Relaxed structures: HfZrC2

Films of HfZrC2 with (10-10) faces were cut to different thicknesses. Each has the bulk's composition, and bare surfaces. Indices refer to the conventional cell of the ordered crystal (R-3m). On the cubic axes of the simpler crystal in which Zr and Hf aren't told apart, (10-10) is of the type {211}. The in-plane lattice was held at the bulk's, and all atoms relaxed.

HfZrC2 (R-3m), relaxed in PBEsol:
{"group": "R-3m", "cell": {"a": 3.28, "c": 16.066}, "sites": [["C", "6c", 0, 0, 0.2488], ["Hf", "3b", 0, 0, 0.5], ["Zr", "3a", 0, 0, 0]]}

The (10-10) surface of HfZrC2 (R-3m), 3.8 Å film, relaxed in PBEsol:
16
Lattice="16.0664 0 0 0 3.2795 0 0 0 15.8402" pbc="T T F"
Zr 4.73 1.64 6.76
Hf 12.714 1.64 6.824
C 6.189 0 6.891
C 14.143 0 6.855
C 2.387 1.64 7.126
C 10.391 1.64 7.202
Zr 0.098 1.64 7.268
Hf 8.132 1.64 7.364
Hf 2.578 0 8.476
C 0.32 0 8.638
Zr 10.613 0 8.573
C 8.323 0 8.714
C 4.522 1.64 8.949
Hf 14.063 0 9.016
C 12.635 1.64 8.985
Zr 5.981 0 9.08

The (10-10) surface of HfZrC2 (R-3m), 4.7 Å film, relaxed in PBEsol:
20
Lattice="16.0664 0 0 0 3.2795 0 0 0 16.7869" pbc="T T F"
Hf 13.472 1.64 6.639
C 9.385 1.64 6.654
C 1.508 1.64 6.751
Zr 5.4 1.64 6.769
Zr 10.616 0 7.275
C 14.595 0 7.404
Hf 2.652 0 7.484
C 6.567 0 7.516
C 12.055 1.64 8.29
Zr 0 1.64 8.393
Hf 8.033 1.64 8.393
C 4.012 1.64 8.497
C 9.5 0 9.271
Hf 13.414 0 9.303
C 1.471 0 9.383
Zr 5.45 0 9.512
Zr 10.667 1.64 10.018
C 14.559 1.64 10.036
Hf 2.594 1.64 10.148
C 6.681 1.64 10.133

The (10-10) surface of HfZrC2 (R-3m), 5.7 Å film, relaxed in PBEsol:
24
Lattice="16.0664 0 0 0 3.2795 0 0 0 17.7336" pbc="T T F"
C 1.594 1.64 6.684
C 9.48 1.64 6.738
Hf 13.35 1.64 6.708
Zr 5.355 1.64 6.785
Zr 10.633 0 7.438
C 14.535 0 7.36
Hf 2.668 0 7.479
C 6.533 0 7.493
Zr 0.042 1.64 8.172
Hf 8.049 1.64 8.313
C 12.107 1.64 8.443
C 4.048 1.64 8.507
C 1.307 0 9.227
C 9.315 0 9.291
Hf 13.373 0 9.421
Zr 5.313 0 9.562
C 14.889 1.64 10.24
Hf 2.688 1.64 10.254
Zr 10.789 1.64 10.295
C 6.887 1.64 10.374
Zr 0 0 10.949
C 3.762 0 11.05
Hf 8.072 0 11.026
C 11.942 0 10.995
